Relaxed structures: WMoTe4

In WMoTe4, one Mo atom in 6 was replaced by Fe, Ta or Bi. All runs used one cell of 36 atoms, in which the atoms and the lattice relaxed.

Fe substituting for Mo in WMoTe4 (P-3m1), 1 in 6, spin-polarized, relaxed in rev-vdW-DF2 (VASP):
{"group": "P31m", "cell": {"a": 6.12, "c": 28.117}, "sites": [["Fe", "1a", 0, 0, 0.1247], ["Mo", "2b", "1/3", "2/3", 0.1248], ["Mo", "3c", 0, 0.3344, 0.8758], ["Te", "1a", 0, 0, 0.3099], ["Te", "1a", 0, 0, 0.4388], ["Te", "1a", 0, 0, 0.8114], ["Te", "1a", 0, 0, 0.94], ["Te", "2b", "1/3", "2/3", 0.3091], ["Te", "2b", "1/3", "2/3", 0.4393], ["Te", "2b", "1/3", "2/3", 0.8111], ["Te", "2b", "1/3", "2/3", 0.9406], ["Te", "3c", 0, 0.3181, 0.1872], ["Te", "3c", 0, 0.3181, 0.0623], ["Te", "3c", 0, 0.3333, 0.5604], ["Te", "3c", 0, 0.3333, 0.6901], ["W", "1a", 0, 0, 0.6252], ["W", "2b", "1/3", "2/3", 0.6252], ["W", "3c", 0, 0.3354, 0.3742]]}

Ta substituting for Mo in WMoTe4 (P-3m1), 1 in 6, relaxed in rev-vdW-DF2 (VASP):
{"group": "P31m", "cell": {"a": 6.146, "c": 28.058}, "sites": [["Mo", "2b", "1/3", "2/3", 0.1244], ["Mo", "3c", 0, 0.3328, 0.8757], ["Ta", "1a", 0, 0, 0.1245], ["Te", "1a", 0, 0, 0.3095], ["Te", "1a", 0, 0, 0.4394], ["Te", "1a", 0, 0, 0.8111], ["Te", "1a", 0, 0, 0.9404], ["Te", "2b", "1/3", "2/3", 0.3098], ["Te", "2b", "1/3", "2/3", 0.4393], ["Te", "2b", "1/3", "2/3", 0.8113], ["Te", "2b", "1/3", "2/3", 0.9402], ["Te", "3c", 0, 0.3333, 0.5605], ["Te", "3c", 0, 0.3333, 0.6901], ["Te", "3c", 0, 0.3393, 0.0592], ["Te", "3c", 0, 0.3395, 0.1898], ["W", "1a", 0, 0, 0.6252], ["W", "2b", "1/3", "2/3", 0.6252], ["W", "3c", 0, 0.3327, 0.3745]]}

Bi substituting for Mo in WMoTe4 (P-3m1), 1 in 6, relaxed in rev-vdW-DF2 (VASP) (doubtful):
{"group": "P31m", "cell": {"a": 6.227, "c": 28.076}, "sites": [["Bi", "1a", 0, 0, 0.1246], ["Mo", "2b", "1/3", "2/3", 0.1243], ["Mo", "3c", 0, 0.332, 0.8741], ["Te", "1a", 0, 0, 0.3113], ["Te", "1a", 0, 0, 0.4405], ["Te", "1a", 0, 0, 0.81], ["Te", "1a", 0, 0, 0.9386], ["Te", "2b", "1/3", "2/3", 0.3124], ["Te", "2b", "1/3", "2/3", 0.4401], ["Te", "2b", "1/3", "2/3", 0.8103], ["Te", "2b", "1/3", "2/3", 0.9376], ["Te", "3c", 0, 0.3334, 0.5613], ["Te", "3c", 0, 0.3334, 0.6895], ["Te", "3c", 0, 0.3773, 0.0559], ["Te", "3c", 0, 0.378, 0.1929], ["W", "1a", 0, 0, 0.6254], ["W", "2b", "1/3", "2/3", 0.6254], ["W", "3c", 0, 0.3315, 0.3761]]}
